Relaxed structures: Cu4MnTe4

In Cu4MnTe4, every Cu atom was replaced by Li or Au. Each began in the structure of Cu4MnTe4, and the atoms and the lattice relaxed within its symmetry.

Cu4MnTe4 (I-42m), spin-polarized, relaxed in HSE06:
{"group": "I-42m", "cell": {"a": 5.956, "c": 12.15}, "sites": [["Cu", "4c", 0, 0.5, 0], ["Cu", "4e", 0, 0, 0.232], ["Mn", "2a", 0, 0, 0], ["Te", "8i", 0.2348, 0.2348, 0.6272]]}

Li4MnTe4 (I-42m), spin-polarized, relaxed in PBEsol:
{"group": "I-42m", "cell": {"a": 6.666, "c": 10.719}, "sites": [["Li", "4c", 0, 0.5, 0], ["Li", "4e", 0, 0, 0.3096], ["Mn", "2a", 0, 0, 0], ["Te", "8i", 0.2166, 0.2166, 0.1373]]}

Li4MnTe4 (I-42m), spin-polarized, relaxed in HSE06:
{"group": "I-42m", "cell": {"a": 6.806, "c": 11.0}, "sites": [["Li", "4c", 0, 0.5, 0], ["Li", "4e", 0, 0, 0.2961], ["Mn", "2a", 0, 0, 0], ["Te", "8i", 0.224, 0.224, 0.1358]]}

Au4MnTe4 (I-42m), spin-polarized, relaxed in PBEsol:
{"group": "I-42m", "cell": {"a": 6.145, "c": 12.668}, "sites": [["Au", "4c", 0, 0.5, 0], ["Au", "4e", 0, 0, 0.2169], ["Mn", "2a", 0, 0, 0], ["Te", "8i", 0.2268, 0.2268, 0.6264]]}

Au4MnTe4 (I-42m), spin-polarized, relaxed in HSE06:
{"group": "I-42m", "cell": {"a": 6.236, "c": 12.841}, "sites": [["Au", "4c", 0, 0.5, 0], ["Au", "4e", 0, 0, 0.2183], ["Mn", "2a", 0, 0, 0], ["Te", "8i", 0.229, 0.229, 0.6267]]}
